Relaxed structures: Rb4Au7Sn2

Biaxial strain was applied to Rb4Au7Sn2 in the (11-20) plane. Positive strain is tensile. The atoms and the rest of the lattice relaxed, so that the only stress is the imposed one.

Rb4Au7Sn2 (R-3m), +0.75% biaxial strain in the (11-20) plane, relaxed in PBE (VASP):
{"group": "C2/m", "cell": {"a": 12.14, "b": 6.899, "c": 10.714, "beta": 112.19}, "sites": [["Au", "2a", 0, 0, 0], ["Au", "4i", 0.2116, 0, 0.2316], ["Au", "8j", 0.0104, 0.2034, 0.2319], ["Rb", "4i", 0.1833, 0.5, 0.0505], ["Rb", "4i", 0.1875, 0, 0.5626], ["Sn", "4i", 0.052, 0.5, 0.651]]}

Rb4Au7Sn2 (R-3m), +1.5% biaxial strain in the (11-20) plane, relaxed in PBE (VASP):
{"group": "C2/m", "cell": {"a": 12.23, "b": 6.839, "c": 10.794, "beta": 112.19}, "sites": [["Au", "2a", 0, 0, 0], ["Au", "4i", 0.2109, 0, 0.2303], ["Au", "8j", 0.0107, 0.2048, 0.2311], ["Rb", "4i", 0.1828, 0.5, 0.0508], ["Rb", "4i", 0.187, 0, 0.5617], ["Sn", "4i", 0.0537, 0.5, 0.651]]}

Rb4Au7Sn2 (R-3m), +2.25% biaxial strain in the (11-20) plane, relaxed in PBE (VASP):
{"group": "C2/m", "cell": {"a": 12.321, "b": 6.78, "c": 10.874, "beta": 112.19}, "sites": [["Au", "2a", 0, 0, 0], ["Au", "4i", 0.2102, 0, 0.2291], ["Au", "8j", 0.0108, 0.2061, 0.2304], ["Rb", "4i", 0.1825, 0.5, 0.0512], ["Rb", "4i", 0.1863, 0, 0.5608], ["Sn", "4i", 0.0553, 0.5, 0.6512]]}

Rb4Au7Sn2 (R-3m), +2.25% biaxial strain in the (11-20) plane, other dimensions held, relaxed in PBE (VASP):
{"group": "C2/m", "cell": {"a": 12.321, "b": 6.957, "c": 10.874, "beta": 112.19}, "sites": [["Au", "2a", 0, 0, 0], ["Au", "4i", 0.2107, 0, 0.2308], ["Au", "8j", 0.0108, 0.2027, 0.2313], ["Rb", "4i", 0.1822, 0.5, 0.0496], ["Rb", "4i", 0.1866, 0, 0.561], ["Sn", "4i", 0.0534, 0.5, 0.6539]]}
